Relaxed structures: NiCo2Pd

In NiCo2Pd, a fraction x of the Pd atoms was replaced by Pt. Every composition used one cell of 16 atoms with 4 of these sites, and the atoms and the lattice relaxed.

NiCo2Pd (P3m1), spin-polarized, relaxed in HSE06:
{"group": "P3m1", "cell": {"a": 2.66, "c": 8.36}, "sites": [["Co", "1a", 0, 0, 0.011], ["Co", "1b", "1/3", "2/3", 0.2514], ["Ni", "1a", 0, 0, 0.4884], ["Pd", "1c", "2/3", "1/3", 0.7492]]}

Ni4Co8Pd3Pt (P3m1), spin-polarized, relaxed in HSE06 (doubtful):
{"group": "P3m1", "cell": {"a": 5.357, "c": 8.343}, "sites": [["Co", "1b", "1/3", "2/3", 0.2504], ["Co", "1c", "2/3", "1/3", 0.0131], ["Co", "3d", 0.1705, 0.341, 0.0083], ["Co", "3d", 0.3337, 0.1669, 0.2517], ["Ni", "1c", "2/3", "1/3", 0.486], ["Ni", "3d", 0.1691, 0.3383, 0.4905], ["Pd", "3d", 0.5007, 0.0014, 0.7496], ["Pt", "1a", 0, 0, 0.7503]]}

Ni2Co4PdPt (Pm), spin-polarized, relaxed in PBEsol:
{"group": "Pm", "cell": {"a": 4.463, "b": 2.577, "c": 8.182, "beta": 90.0}, "sites": [["Co", "1a", 0.5007, 0, 0.017], ["Co", "1a", 0.833, 0, 0.2485], ["Co", "1b", 0.3337, 0.5, 0.2485], ["Co", "1b", 0.9995, 0.5, 0.0186], ["Ni", "1a", 0.5014, 0, 0.4837], ["Ni", "1b", 0.9988, 0.5, 0.4824], ["Pd", "1a", 0.1665, 0, 0.7502], ["Pt", "1b", 0.6664, 0.5, 0.7511]]}

Ni2Co4PdPt (Pm), spin-polarized, relaxed in HSE06 (doubtful):
{"group": "Pm", "cell": {"a": 4.688, "b": 2.646, "c": 8.36, "beta": 90.22}, "sites": [["Co", "1a", 0.0091, 0, 0.0119], ["Co", "1a", 0.3249, 0, 0.2511], ["Co", "1b", 0.4992, 0.5, 0.0081], ["Co", "1b", 0.8243, 0.5, 0.2514], ["Ni", "1a", 0.003, 0, 0.4871], ["Ni", "1b", 0.4916, 0.5, 0.4911], ["Pd", "1b", 0.1726, 0.5, 0.7494], ["Pt", "1a", 0.6753, 0, 0.7499]]}

Ni4Co8PdPt3 (P3m1), spin-polarized, relaxed in HSE06:
{"group": "P3m1", "cell": {"a": 5.341, "c": 8.365}, "sites": [["Co", "1a", 0, 0, 0.2533], ["Co", "1b", "1/3", "2/3", 0.0125], ["Co", "3d", 0.0001, 0.5, 0.2511], ["Co", "3d", 0.3354, 0.1677, 0.0103], ["Ni", "1b", "1/3", "2/3", 0.4884], ["Ni", "3d", 0.343, 0.1715, 0.4879], ["Pd", "1c", "2/3", "1/3", 0.7487], ["Pt", "3d", 0.1664, 0.3329, 0.7497]]}

NiCo2Pt (P3m1), spin-polarized, relaxed in PBEsol:
{"group": "P3m1", "cell": {"a": 2.593, "c": 8.179}, "sites": [["Co", "1a", 0, 0, 0.0182], ["Co", "1b", "1/3", "2/3", 0.2485], ["Ni", "1a", 0, 0, 0.4824], ["Pt", "1c", "2/3", "1/3", 0.7509]]}

NiCo2Pt (P3m1), spin-polarized, relaxed in HSE06:
{"group": "P3m1", "cell": {"a": 2.662, "c": 8.408}, "sites": [["Co", "1a", 0, 0, 0.9875], ["Co", "1c", "2/3", "1/3", 0.7485], ["Ni", "1a", 0, 0, 0.5131], ["Pt", "1b", "1/3", "2/3", 0.2508]]}
